Relaxed structures: Mg4Zn8S11N

A second N atom was put on S sites at different distances from the first, in N-doped MgZn2S3. All runs used one cell of 24 atoms, in which the atoms and the lattice relaxed.

Mg4Zn8S11N (Cm), relaxed in r2SCAN:
{"group": "Cm", "cell": {"a": 10.727, "b": 7.63, "c": 11.539, "beta": 90.33}, "sites": [["Mg", "2a", 0.012, 0, 0.1157], ["Mg", "2a", 0.4991, 0, 0.0911], ["Mg", "4b", 0.2523, 0.2492, 0.9162], ["N", "2a", 0.1272, 0, 0.2596], ["S", "2a", 0.1139, 0, 0.9185], ["S", "2a", 0.1168, 0.5, 0.9115], ["S", "2a", 0.1266, 0, 0.5746], ["S", "2a", 0.128, 0.5, 0.5796], ["S", "2a", 0.1337, 0.5, 0.2603], ["S", "4b", 0.3664, 0.2525, 0.0975], ["S", "4b", 0.3775, 0.2516, 0.412], ["S", "4b", 0.3784, 0.2502, 0.7405], ["Zn", "2a", 0, 0.5, 0.4149], ["Zn", "2a", 0.002, 0.5, 0.7421], ["Zn", "2a", 0.0043, 0, 0.743], ["Zn", "2a", 0.0165, 0, 0.3923], ["Zn", "4b", 0.2315, 0.2115, 0.2567], ["Zn", "4b", 0.2538, 0.2499, 0.5756]]}

Mg4Zn8S11N (Cm), relaxed in PBEsol:
{"group": "Cm", "cell": {"a": 10.657, "b": 7.588, "c": 11.508, "beta": 90.34}, "sites": [["Mg", "2a", 0.0131, 0, 0.1167], ["Mg", "2a", 0.4992, 0, 0.092], ["Mg", "4b", 0.2528, 0.2488, 0.9156], ["N", "2a", 0.1279, 0, 0.2612], ["S", "2a", 0.1122, 0, 0.9181], ["S", "2a", 0.1156, 0.5, 0.9108], ["S", "2a", 0.1266, 0, 0.5745], ["S", "2a", 0.1281, 0.5, 0.579], ["S", "2a", 0.1348, 0.5, 0.2616], ["S", "4b", 0.3652, 0.2534, 0.0985], ["S", "4b", 0.3778, 0.2522, 0.4119], ["S", "4b", 0.3787, 0.2502, 0.7391], ["Zn", "2a", 0.0022, 0.5, 0.7411], ["Zn", "2a", 0.0045, 0, 0.7422], ["Zn", "2a", 0.0164, 0, 0.3932], ["Zn", "2a", 0.4997, 0, 0.4149], ["Zn", "4b", 0.2315, 0.2119, 0.2575], ["Zn", "4b", 0.2538, 0.2498, 0.5748]]}

Mg4Zn8S11N (Cm), relaxed in r2SCAN+D3(BJ):
{"group": "Cm", "cell": {"a": 10.661, "b": 7.591, "c": 11.49, "beta": 90.33}, "sites": [["Mg", "2a", 0.0125, 0, 0.1156], ["Mg", "2a", 0.4993, 0, 0.0912], ["Mg", "4b", 0.2526, 0.2491, 0.9162], ["N", "2a", 0.1273, 0, 0.2596], ["S", "2a", 0.1137, 0, 0.9187], ["S", "2a", 0.1168, 0.5, 0.9115], ["S", "2a", 0.1263, 0, 0.5744], ["S", "2a", 0.1279, 0.5, 0.5795], ["S", "2a", 0.134, 0.5, 0.2604], ["S", "4b", 0.3664, 0.2528, 0.0976], ["S", "4b", 0.3776, 0.252, 0.4119], ["S", "4b", 0.3781, 0.2502, 0.7404], ["Zn", "2a", 0.002, 0.5, 0.7421], ["Zn", "2a", 0.0044, 0, 0.743], ["Zn", "2a", 0.0163, 0, 0.3924], ["Zn", "2a", 0.4998, 0, 0.4149], ["Zn", "4b", 0.2315, 0.212, 0.2568], ["Zn", "4b", 0.2537, 0.2499, 0.5754]]}

Mg2Zn4S5N (Cm), close pair, relaxed in r2SCAN:
{"group": "Cm", "cell": {"a": 10.513, "b": 7.559, "c": 11.39, "beta": 90.03}, "sites": [["Mg", "2a", 0.0157, 0.5, 0.8805], ["Mg", "2a", 0.4989, 0.5, 0.9085], ["Mg", "4b", 0.2536, 0.2518, 0.0882], ["N", "2a", 0.1282, 0.5, 0.4277], ["N", "2a", 0.1287, 0.5, 0.7307], ["S", "2a", 0.11, 0.5, 0.0908], ["S", "2a", 0.1154, 0, 0.0903], ["S", "2a", 0.1326, 0, 0.4209], ["S", "2a", 0.1333, 0, 0.7379], ["S", "4b", 0.3652, 0.2458, 0.9025], ["S", "4b", 0.3777, 0.2466, 0.5813], ["S", "4b", 0.378, 0.2468, 0.2681], ["Zn", "2a", 0.0182, 0.5, 0.2867], ["Zn", "2a", 0.0361, 0.5, 0.5806], ["Zn", "2a", 0.4978, 0.5, 0.5804], ["Zn", "2a", 0.4994, 0.5, 0.2609], ["Zn", "4b", 0.2336, 0.2855, 0.7384], ["Zn", "4b", 0.2347, 0.2848, 0.4234]]}

Mg2Zn4S5N (Cm), close pair, relaxed in PBEsol:
{"group": "Cm", "cell": {"a": 10.445, "b": 7.507, "c": 11.367, "beta": 90.03}, "sites": [["Mg", "2a", 0.0173, 0.5, 0.8798], ["Mg", "2a", 0.4993, 0.5, 0.9076], ["Mg", "4b", 0.2543, 0.2525, 0.0889], ["N", "2a", 0.1282, 0.5, 0.4278], ["N", "2a", 0.1292, 0.5, 0.7292], ["S", "2a", 0.1075, 0.5, 0.0917], ["S", "2a", 0.1141, 0, 0.0911], ["S", "2a", 0.133, 0, 0.4212], ["S", "2a", 0.1342, 0, 0.7365], ["S", "4b", 0.3639, 0.2447, 0.9018], ["S", "4b", 0.378, 0.2453, 0.5812], ["S", "4b", 0.3782, 0.2461, 0.2696], ["Zn", "2a", 0.0188, 0.5, 0.2872], ["Zn", "2a", 0.0355, 0.5, 0.5801], ["Zn", "2a", 0.4975, 0.5, 0.5799], ["Zn", "2a", 0.4992, 0.5, 0.2617], ["Zn", "4b", 0.234, 0.2853, 0.7375], ["Zn", "4b", 0.2347, 0.2846, 0.4241]]}

Mg2Zn4S5N (Cm), close pair, relaxed in r2SCAN+D3(BJ):
{"group": "Cm", "cell": {"a": 10.449, "b": 7.519, "c": 11.339, "beta": 90.04}, "sites": [["Mg", "2a", 0.0164, 0.5, 0.8808], ["Mg", "2a", 0.4991, 0.5, 0.9084], ["Mg", "4b", 0.254, 0.252, 0.0881], ["N", "2a", 0.128, 0.5, 0.4279], ["N", "2a", 0.1286, 0.5, 0.7306], ["S", "2a", 0.1094, 0.5, 0.0908], ["S", "2a", 0.1155, 0, 0.0903], ["S", "2a", 0.1328, 0, 0.421], ["S", "2a", 0.1336, 0, 0.7378], ["S", "4b", 0.3652, 0.2454, 0.9025], ["S", "4b", 0.3779, 0.2458, 0.5813], ["S", "4b", 0.3779, 0.2465, 0.2682], ["Zn", "2a", 0.0183, 0.5, 0.2865], ["Zn", "2a", 0.0352, 0.5, 0.5806], ["Zn", "2a", 0.4976, 0.5, 0.5803], ["Zn", "2a", 0.4993, 0.5, 0.2608], ["Zn", "4b", 0.2336, 0.2852, 0.7383], ["Zn", "4b", 0.2345, 0.2845, 0.4236]]}

Mg2Zn4S5N (Cm), middle pair, relaxed in r2SCAN:
{"group": "Cm", "cell": {"a": 10.443, "b": 7.543, "c": 11.463, "beta": 90.02}, "sites": [["Mg", "2a", 0.004, 0.5, 0.09], ["Mg", "2a", 0.0141, 0, 0.1168], ["Mg", "4b", 0.2552, 0.2492, 0.912], ["N", "2a", 0.1274, 0.5, 0.5779], ["N", "2a", 0.1277, 0, 0.2623], ["S", "2a", 0.112, 0, 0.9176], ["S", "2a", 0.1138, 0.5, 0.9013], ["S", "2a", 0.1305, 0, 0.5742], ["S", "2a", 0.1314, 0.5, 0.2684], ["S", "4b", 0.3653, 0.2525, 0.0976], ["S", "4b", 0.3778, 0.2473, 0.732], ["S", "4b", 0.3781, 0.2499, 0.4188], ["Zn", "2a", 0.0028, 0, 0.7406], ["Zn", "2a", 0.0139, 0.5, 0.4422], ["Zn", "2a", 0.0151, 0, 0.3967], ["Zn", "2a", 0.0166, 0.5, 0.7154], ["Zn", "4b", 0.234, 0.2128, 0.2616], ["Zn", "4b", 0.235, 0.2864, 0.5763]]}

Mg2Zn4S5N (Cm), middle pair, relaxed in PBEsol:
{"group": "Cm", "cell": {"a": 10.375, "b": 7.493, "c": 11.441, "beta": 90.02}, "sites": [["Mg", "2a", 0.0049, 0.5, 0.0905], ["Mg", "2a", 0.0153, 0, 0.118], ["Mg", "4b", 0.256, 0.2491, 0.9113], ["N", "2a", 0.1276, 0.5, 0.5773], ["N", "2a", 0.1282, 0, 0.2641], ["S", "2a", 0.11, 0, 0.9171], ["S", "2a", 0.1122, 0.5, 0.9], ["S", "2a", 0.1309, 0, 0.5742], ["S", "2a", 0.1321, 0.5, 0.2697], ["S", "4b", 0.3639, 0.2531, 0.0985], ["S", "4b", 0.3779, 0.2467, 0.7305], ["S", "4b", 0.3783, 0.25, 0.419], ["Zn", "2a", 0.0028, 0, 0.7398], ["Zn", "2a", 0.0135, 0.5, 0.4423], ["Zn", "2a", 0.0149, 0, 0.3977], ["Zn", "2a", 0.0168, 0.5, 0.7144], ["Zn", "4b", 0.2342, 0.2134, 0.2626], ["Zn", "4b", 0.2349, 0.286, 0.5756]]}

Mg2Zn4S5N (Cm), middle pair, relaxed in r2SCAN+D3(BJ):
{"group": "Cm", "cell": {"a": 10.381, "b": 7.503, "c": 11.415, "beta": 90.02}, "sites": [["Mg", "2a", 0.0045, 0.5, 0.09], ["Mg", "2a", 0.0145, 0, 0.1167], ["Mg", "4b", 0.2556, 0.2492, 0.912], ["N", "2a", 0.1274, 0.5, 0.5778], ["N", "2a", 0.1276, 0, 0.2624], ["S", "2a", 0.1117, 0, 0.9177], ["S", "2a", 0.1137, 0.5, 0.9012], ["S", "2a", 0.1306, 0, 0.5741], ["S", "2a", 0.1315, 0.5, 0.2686], ["S", "4b", 0.3653, 0.2527, 0.0976], ["S", "4b", 0.3776, 0.2471, 0.7318], ["S", "4b", 0.3781, 0.2499, 0.4189], ["Zn", "2a", 0.0029, 0, 0.7405], ["Zn", "2a", 0.0134, 0.5, 0.4422], ["Zn", "2a", 0.0148, 0, 0.3969], ["Zn", "2a", 0.0165, 0.5, 0.7154], ["Zn", "4b", 0.234, 0.2133, 0.2617], ["Zn", "4b", 0.2348, 0.2859, 0.5762]]}

Mg2Zn4S5N (Pc), far pair, relaxed in r2SCAN:
{"group": "Pc", "cell": {"a": 6.485, "b": 11.387, "c": 6.469, "beta": 109.03}, "sites": [["Mg", "2a", 0.4835, 0.112, 0.0135], ["Mg", "2a", 0.9995, 0.0867, 0.5024], ["N", "2a", 0.3726, 0.2597, 0.1278], ["S", "2a", 0.376, 0.4193, 0.6285], ["S", "2a", 0.3899, 0.0882, 0.6156], ["S", "2a", 0.8674, 0.2605, 0.6335], ["S", "2a", 0.8698, 0.4136, 0.125], ["S", "2a", 0.88, 0.0963, 0.1125], ["Zn", "2a", 0.0544, 0.2572, 0.021], ["Zn", "2a", 0.4785, 0.2562, 0.4484], ["Zn", "2a", 0.4803, 0.3971, 0.0194], ["Zn", "2a", 0.9981, 0.4202, 0.5024]]}

Mg2Zn4S5N (Pc), far pair, relaxed in PBEsol:
{"group": "Pc", "cell": {"a": 6.447, "b": 11.354, "c": 6.427, "beta": 109.02}, "sites": [["Mg", "2a", 0.482, 0.387, 0.5143], ["Mg", "2a", 0.9996, 0.4126, 0.0032], ["N", "2a", 0.3721, 0.2386, 0.6284], ["S", "2a", 0.3766, 0.0807, 0.1289], ["S", "2a", 0.3924, 0.4113, 0.1149], ["S", "2a", 0.8663, 0.2381, 0.1344], ["S", "2a", 0.8692, 0.0863, 0.6243], ["S", "2a", 0.8801, 0.4029, 0.6106], ["Zn", "2a", 0.0541, 0.242, 0.5208], ["Zn", "2a", 0.4785, 0.243, 0.949], ["Zn", "2a", 0.4804, 0.102, 0.5189], ["Zn", "2a", 0.9987, 0.0794, 0.0022]]}

Mg2Zn4S5N (Pc), far pair, relaxed in r2SCAN+D3(BJ):
{"group": "Pc", "cell": {"a": 6.45, "b": 11.333, "c": 6.433, "beta": 109.03}, "sites": [["Mg", "2a", 0.4829, 0.1119, 0.0138], ["Mg", "2a", 0.9993, 0.0866, 0.5028], ["N", "2a", 0.3726, 0.2598, 0.1277], ["S", "2a", 0.3766, 0.4194, 0.6285], ["S", "2a", 0.3902, 0.0881, 0.6158], ["S", "2a", 0.8672, 0.2606, 0.6337], ["S", "2a", 0.8696, 0.4135, 0.1245], ["S", "2a", 0.8795, 0.0964, 0.1124], ["Zn", "2a", 0.0541, 0.2572, 0.0207], ["Zn", "2a", 0.4788, 0.2562, 0.4489], ["Zn", "2a", 0.4807, 0.3972, 0.0189], ["Zn", "2a", 0.9985, 0.4202, 0.5022]]}
